Relaxed structures: Bi4O7

Biaxial strain was applied to Bi4O7 in the (001) plane. Positive strain is tensile. The atoms and the rest of the lattice relaxed, so that the only stress is the imposed one.

Bi4O7 (P-1), -2% biaxial strain in the (001) plane, relaxed in r2SCAN:
{"group": "P-1", "cell": {"a": 6.632, "b": 6.87, "c": 7.896, "alpha": 73.47, "beta": 89.03, "gamma": 76.67}, "sites": [["Bi", "1a", 0, 0, 0], ["Bi", "1b", 0, 0, 0.5], ["Bi", "2i", 0.2631, 0.4824, 0.3809], ["Bi", "2i", 0.2695, 0.5127, 0.8817], ["Bi", "2i", 0.4757, 0.0101, 0.7572], ["O", "2i", 0.0852, 0.6789, 0.5285], ["O", "2i", 0.108, 0.9082, 0.7732], ["O", "2i", 0.1096, 0.6799, 0.1281], ["O", "2i", 0.2856, 0.0726, 0.0236], ["O", "2i", 0.294, 0.0355, 0.4426], ["O", "2i", 0.4703, 0.3766, 0.687], ["O", "2i", 0.4733, 0.3405, 0.1295]]}

Bi4O7 (P-1), -2% biaxial strain in the (001) plane, relaxed in PBEsol:
{"group": "P-1", "cell": {"a": 6.584, "b": 6.766, "c": 7.901, "alpha": 73.85, "beta": 89.41, "gamma": 78.08}, "sites": [["Bi", "1a", 0, 0, 0], ["Bi", "1b", 0, 0, 0.5], ["Bi", "2i", 0.2644, 0.4757, 0.3827], ["Bi", "2i", 0.2656, 0.5004, 0.8853], ["Bi", "2i", 0.4693, 0.0062, 0.7559], ["O", "2i", 0.0791, 0.676, 0.5301], ["O", "2i", 0.1098, 0.9079, 0.7727], ["O", "2i", 0.1102, 0.6773, 0.1256], ["O", "2i", 0.2865, 0.0848, 0.0174], ["O", "2i", 0.2975, 0.0448, 0.4472], ["O", "2i", 0.4612, 0.3741, 0.6799], ["O", "2i", 0.4696, 0.3477, 0.1345]]}

Bi4O7 (P-1), -1% biaxial strain in the (001) plane, relaxed in r2SCAN:
{"group": "P-1", "cell": {"a": 6.7, "b": 6.94, "c": 7.85, "alpha": 73.09, "beta": 88.91, "gamma": 76.67}, "sites": [["Bi", "1a", 0, 0, 0], ["Bi", "1b", 0, 0, 0.5], ["Bi", "2i", 0.2626, 0.4856, 0.3811], ["Bi", "2i", 0.272, 0.515, 0.8787], ["Bi", "2i", 0.4792, 0.0083, 0.7581], ["O", "2i", 0.0926, 0.6799, 0.5318], ["O", "2i", 0.1084, 0.6812, 0.1294], ["O", "2i", 0.11, 0.9094, 0.7734], ["O", "2i", 0.2844, 0.0712, 0.0239], ["O", "2i", 0.2903, 0.0402, 0.4399], ["O", "2i", 0.4737, 0.3394, 0.1304], ["O", "2i", 0.4738, 0.3756, 0.6894]]}

Bi4O7 (P-1), -1% biaxial strain in the (001) plane, relaxed in PBEsol:
{"group": "P-1", "cell": {"a": 6.651, "b": 6.835, "c": 7.858, "alpha": 73.32, "beta": 89.26, "gamma": 78.08}, "sites": [["Bi", "1a", 0, 0, 0], ["Bi", "1b", 0, 0, 0.5], ["Bi", "2i", 0.2635, 0.4795, 0.3824], ["Bi", "2i", 0.2685, 0.5023, 0.8832], ["Bi", "2i", 0.4723, 0.0049, 0.7559], ["O", "2i", 0.0847, 0.677, 0.5329], ["O", "2i", 0.1088, 0.6784, 0.1262], ["O", "2i", 0.1115, 0.9098, 0.7729], ["O", "2i", 0.2859, 0.0828, 0.018], ["O", "2i", 0.2948, 0.0475, 0.4453], ["O", "2i", 0.4643, 0.3733, 0.6824], ["O", "2i", 0.4699, 0.3466, 0.1357]]}

Bi4O7 (P-1), +1% biaxial strain in the (001) plane, relaxed in r2SCAN:
{"group": "P-1", "cell": {"a": 6.835, "b": 7.08, "c": 7.781, "alpha": 72.26, "beta": 88.69, "gamma": 76.67}, "sites": [["Bi", "1a", 0, 0, 0], ["Bi", "1b", 0, 0, 0.5], ["Bi", "2i", 0.2639, 0.4921, 0.3808], ["Bi", "2i", 0.2754, 0.5236, 0.8703], ["Bi", "2i", 0.4882, 0.0036, 0.7596], ["O", "2i", 0.1038, 0.6861, 0.1326], ["O", "2i", 0.1126, 0.9128, 0.7734], ["O", "2i", 0.1128, 0.6837, 0.5387], ["O", "2i", 0.2809, 0.0539, 0.4335], ["O", "2i", 0.2844, 0.0649, 0.0229], ["O", "2i", 0.4745, 0.3376, 0.134], ["O", "2i", 0.4773, 0.3763, 0.6922]]}

Bi4O7 (P-1), +1% biaxial strain in the (001) plane, relaxed in PBEsol:
{"group": "P-1", "cell": {"a": 6.785, "b": 6.973, "c": 7.764, "alpha": 72.53, "beta": 89.13, "gamma": 78.08}, "sites": [["Bi", "1a", 0, 0, 0], ["Bi", "1b", 0, 0, 0.5], ["Bi", "2i", 0.2633, 0.4855, 0.382], ["Bi", "2i", 0.2727, 0.5083, 0.8761], ["Bi", "2i", 0.4794, 0.0023, 0.757], ["O", "2i", 0.1, 0.6793, 0.5389], ["O", "2i", 0.1049, 0.6813, 0.1286], ["O", "2i", 0.1154, 0.9119, 0.7733], ["O", "2i", 0.2844, 0.0783, 0.0183], ["O", "2i", 0.2874, 0.0557, 0.4401], ["O", "2i", 0.4709, 0.372, 0.6869], ["O", "2i", 0.4716, 0.3437, 0.1379]]}

Bi4O7 (P-1), +2% biaxial strain in the (001) plane, relaxed in r2SCAN:
{"group": "P-1", "cell": {"a": 6.903, "b": 7.15, "c": 7.75, "alpha": 71.86, "beta": 88.59, "gamma": 76.67}, "sites": [["Bi", "1a", 0, 0, 0], ["Bi", "1b", 0, 0, 0.5], ["Bi", "2i", 0.2657, 0.4945, 0.3807], ["Bi", "2i", 0.2759, 0.5296, 0.864], ["Bi", "2i", 0.4931, 0.0001, 0.7609], ["O", "2i", 0.1007, 0.6892, 0.1358], ["O", "2i", 0.1134, 0.9136, 0.7736], ["O", "2i", 0.1256, 0.6862, 0.5423], ["O", "2i", 0.2743, 0.063, 0.4289], ["O", "2i", 0.285, 0.061, 0.022], ["O", "2i", 0.4753, 0.3364, 0.1377], ["O", "2i", 0.4779, 0.3771, 0.6932]]}

Bi4O7 (P-1), +2% biaxial strain in the (001) plane, relaxed in PBEsol:
{"group": "P-1", "cell": {"a": 6.852, "b": 7.042, "c": 7.727, "alpha": 72.15, "beta": 89.14, "gamma": 78.08}, "sites": [["Bi", "1a", 0, 0, 0], ["Bi", "1b", 0, 0, 0.5], ["Bi", "2i", 0.2649, 0.4883, 0.3813], ["Bi", "2i", 0.2735, 0.5151, 0.8701], ["Bi", "2i", 0.4839, 0.0002, 0.7581], ["O", "2i", 0.1018, 0.6836, 0.1307], ["O", "2i", 0.1117, 0.6811, 0.5423], ["O", "2i", 0.1167, 0.9126, 0.7736], ["O", "2i", 0.282, 0.0627, 0.4358], ["O", "2i", 0.285, 0.0732, 0.0181], ["O", "2i", 0.4723, 0.3423, 0.1402], ["O", "2i", 0.4725, 0.3723, 0.6884]]}

Bi4O7 (P-1), +2% biaxial strain in the (001) plane, other dimensions held, relaxed in r2SCAN:
{"group": "P-1", "cell": {"a": 6.903, "b": 7.15, "c": 7.83, "alpha": 72.35, "beta": 88.76, "gamma": 76.67}, "sites": [["Bi", "1a", 0, 0, 0], ["Bi", "1b", 0, 0, 0.5], ["Bi", "2i", 0.2645, 0.4979, 0.3782], ["Bi", "2i", 0.2775, 0.5308, 0.8637], ["Bi", "2i", 0.4954, 0.9994, 0.7616], ["O", "2i", 0.103, 0.6899, 0.1336], ["O", "2i", 0.112, 0.9145, 0.7729], ["O", "2i", 0.1246, 0.6869, 0.5404], ["O", "2i", 0.2751, 0.0616, 0.4293], ["O", "2i", 0.285, 0.0607, 0.0221], ["O", "2i", 0.4736, 0.3371, 0.1346], ["O", "2i", 0.4773, 0.3772, 0.6927]]}

Bi4O7 (P-1), +2% biaxial strain in the (001) plane, other dimensions held, relaxed in PBEsol:
{"group": "P-1", "cell": {"a": 6.852, "b": 7.042, "c": 7.821, "alpha": 72.6, "beta": 89.16, "gamma": 78.08}, "sites": [["Bi", "1a", 0, 0, 0], ["Bi", "1b", 0, 0, 0.5], ["Bi", "2i", 0.2633, 0.4922, 0.3793], ["Bi", "2i", 0.2756, 0.5155, 0.8711], ["Bi", "2i", 0.4857, 0.0001, 0.7589], ["O", "2i", 0.1044, 0.684, 0.1288], ["O", "2i", 0.1099, 0.6817, 0.5401], ["O", "2i", 0.1152, 0.914, 0.7728], ["O", "2i", 0.2829, 0.0612, 0.4363], ["O", "2i", 0.2855, 0.0724, 0.0182], ["O", "2i", 0.4708, 0.3425, 0.1363], ["O", "2i", 0.4716, 0.3726, 0.688]]}
